Relaxed structures: In2PSb

Biaxial strain was applied to In2PSb in the (001) plane. Positive strain is tensile. Indices refer to the conventional cell of the ordered crystal (Cm). The atoms and the rest of the lattice relaxed, so that the only stress is the imposed one.

In2PSb (Cm), relaxed in LDA (VASP):
{"group": "Cm", "cell": {"a": 6.192, "b": 5.526, "c": 6.189, "beta": 119.36}, "sites": [["In", "2a", 0.053, 0.5, 0.4278], ["In", "2a", 0.4406, 0, 0.8507], ["P", "2a", 0.4922, 0.5, 0.4475], ["Sb", "2a", 0.0143, 0, 0.024]]}

In2PSb (Cm), -0.5% biaxial strain in the (001) plane, relaxed in LDA (VASP):
{"group": "Cm", "cell": {"a": 6.163, "b": 5.5, "c": 6.206, "beta": 119.16}, "sites": [["In", "2a", 0.0602, 0.5, 0.1503], ["In", "2a", 0.4472, 0, 0.5717], ["P", "2a", 0.008, 0, 0.5531], ["Sb", "2a", 0.4845, 0.5, 0.9749]]}

In2PSb (Cm), -1% biaxial strain in the (001) plane, relaxed in LDA (VASP):
{"group": "Cm", "cell": {"a": 6.132, "b": 5.472, "c": 6.23, "beta": 118.96}, "sites": [["In", "2a", 0.0526, 0.5, 0.429], ["In", "2a", 0.4387, 0, 0.8485], ["P", "2a", 0.4917, 0.5, 0.4461], ["Sb", "2a", 0.017, 0, 0.0263]]}

In2PSb (Cm), -1.5% biaxial strain in the (001) plane, relaxed in LDA (VASP):
{"group": "Cm", "cell": {"a": 6.101, "b": 5.444, "c": 6.253, "beta": 118.72}, "sites": [["In", "2a", 0.0524, 0.5, 0.4297], ["In", "2a", 0.4375, 0, 0.8469], ["P", "2a", 0.4914, 0.5, 0.4456], ["Sb", "2a", 0.0187, 0, 0.0278]]}

In2PSb (Cm), -1.5% biaxial strain in the (001) plane, other dimensions held, relaxed in LDA (VASP):
{"group": "Cm", "cell": {"a": 6.101, "b": 5.444, "c": 6.163, "beta": 118.96}, "sites": [["In", "2a", 0.059, 0.5, 0.1506], ["In", "2a", 0.449, 0, 0.5724], ["P", "2a", 0.0084, 0, 0.5514], ["Sb", "2a", 0.4836, 0.5, 0.9755]]}
